Computed properties of Mn2CoAu (P4/mmm)

The starting structure is that of NiPt (P4/mmm), with Ni replaced by equal parts of Co and Au and Pt replaced by Mn in one ordered arrangement.

Method
The geometry is from PBEsol (Quantum ESPRESSO, 40 Ry cutoff) under symmetry constraints. Values from the machine-learned potential SevenNet-0 follow a separate relaxation.

Computing times, on virtual CPUs of a shared server
Method | k-points | One run
PBEsol (Quantum ESPRESSO) | 12×12×6 | 86 s on 6 CPUs
SevenNet-0 | n/a | under 1 s on 1 CPU
One run is the wall time to compute the 4-atom cell from scratch, at fixed geometry with those k-points, plus any analysis of its bands, orbitals and charges, which differs between methods.

The density of states is a broadened average over interpolated bands, and can be 20% or more from the value at the Fermi level itself. The formation energy's elemental references include antiferromagnetic fcc Mn. The Fermi velocity is from interpolated bands, which at times puts it 10 to 20% too low. Bulk Mn2CoAu was computed with parallel spins. At its relaxed geometry under PBEsol, the lower of two antiparallel starts ends about 25 meV per magnetic atom lower, so the moment, gap and stability given are not the ground state's.

Structure
The crystal is tetragonal (P4/mmm). Its primitive cell in fractional coordinates:
a, b, c = 2.955, 2.955, 6.186 Å; α, β, γ = 90°, 90°, 90°
Mn 0 0 0.7199
Mn 0 0 0.2801
Co 0.5 0.5 0.5
Au 0.5 0.5 0

Properties
Property | PBEsol | SevenNet-0
Formation energy (eV/atom) | 0.084 | 0.064
Spin moment per atom (μB) | 2.22 | n/a
Volume per atom (Å³) | 13.51 | 14.36
Bulk modulus (GPa) | n/a | 172
Density of states at E_F (states/eV per atom) | 0.46 | n/a
Shear modulus (GPa) | n/a | 44
Debye temperature from elasticity (K) | n/a | 283
Highest phonon at Γ (cm⁻¹) | n/a | 271
Mean Fermi velocity (10⁵ m/s) | 5.0 | n/a

It has no band gap in PBEsol.

Stability
At 0 K, PBEsol in the program VASP finds no imaginary vibration at the zone centre. In PBEsol it is unstable against its elements.